Relaxed structures: Ga4Te2SeS

Biaxial strain was applied to Ga4Te2SeS in the (0001) plane. Positive strain is tensile. The atoms and the rest of the lattice relaxed, so that the only stress is the imposed one.

Ga4Te2SeS (P3m1), -2.4% biaxial strain in the (0001) plane, relaxed in PBE+D3(BJ):
{"group": "P3m1", "cell": {"a": 3.808, "c": 16.33}, "sites": [["Ga", "1a", 0, 0, 0.0723], ["Ga", "1a", 0, 0, 0.924], ["Ga", "1c", "2/3", "1/3", 0.4294], ["Ga", "1c", "2/3", "1/3", 0.5795], ["S", "1b", "1/3", "2/3", 0.6397], ["Se", "1b", "1/3", "2/3", 0.3585], ["Te", "1c", "2/3", "1/3", 0.1582], ["Te", "1c", "2/3", "1/3", 0.8383]]}

Ga4Te2SeS (P3m1), -1.2% biaxial strain in the (0001) plane, relaxed in PBE+D3(BJ):
{"group": "P3m1", "cell": {"a": 3.855, "c": 16.195}, "sites": [["Ga", "1a", 0, 0, 0.073], ["Ga", "1a", 0, 0, 0.9233], ["Ga", "1c", "2/3", "1/3", 0.4288], ["Ga", "1c", "2/3", "1/3", 0.5803], ["S", "1b", "1/3", "2/3", 0.6394], ["Se", "1b", "1/3", "2/3", 0.3586], ["Te", "1c", "2/3", "1/3", 0.1582], ["Te", "1c", "2/3", "1/3", 0.8384]]}

Ga4Te2SeS (P3m1), +1.2% biaxial strain in the (0001) plane, relaxed in PBE+D3(BJ):
{"group": "P3m1", "cell": {"a": 3.949, "c": 15.885}, "sites": [["Ga", "1a", 0, 0, 0.0745], ["Ga", "1a", 0, 0, 0.9214], ["Ga", "1c", "2/3", "1/3", 0.4275], ["Ga", "1c", "2/3", "1/3", 0.5824], ["S", "1b", "1/3", "2/3", 0.6391], ["Se", "1b", "1/3", "2/3", 0.3588], ["Te", "1c", "2/3", "1/3", 0.1584], ["Te", "1c", "2/3", "1/3", 0.8379]]}

Ga4Te2SeS (P3m1), +2.4% biaxial strain in the (0001) plane, relaxed in PBE+D3(BJ):
{"group": "P3m1", "cell": {"a": 3.996, "c": 15.72}, "sites": [["Ga", "1a", 0, 0, 0.0751], ["Ga", "1a", 0, 0, 0.9202], ["Ga", "1c", "2/3", "1/3", 0.4269], ["Ga", "1c", "2/3", "1/3", 0.5838], ["S", "1b", "1/3", "2/3", 0.6392], ["Se", "1b", "1/3", "2/3", 0.3591], ["Te", "1c", "2/3", "1/3", 0.1584], ["Te", "1c", "2/3", "1/3", 0.8373]]}

Ga4Te2SeS (P3m1), +2.4% biaxial strain in the (0001) plane, other dimensions held, relaxed in PBE+D3(BJ):
{"group": "P3m1", "cell": {"a": 3.996, "c": 16.046}, "sites": [["Ga", "1a", 0, 0, 0.0742], ["Ga", "1a", 0, 0, 0.922], ["Ga", "1c", "2/3", "1/3", 0.4278], ["Ga", "1c", "2/3", "1/3", 0.5818], ["S", "1b", "1/3", "2/3", 0.6368], ["Se", "1b", "1/3", "2/3", 0.3609], ["Te", "1c", "2/3", "1/3", 0.1563], ["Te", "1c", "2/3", "1/3", 0.8403]]}
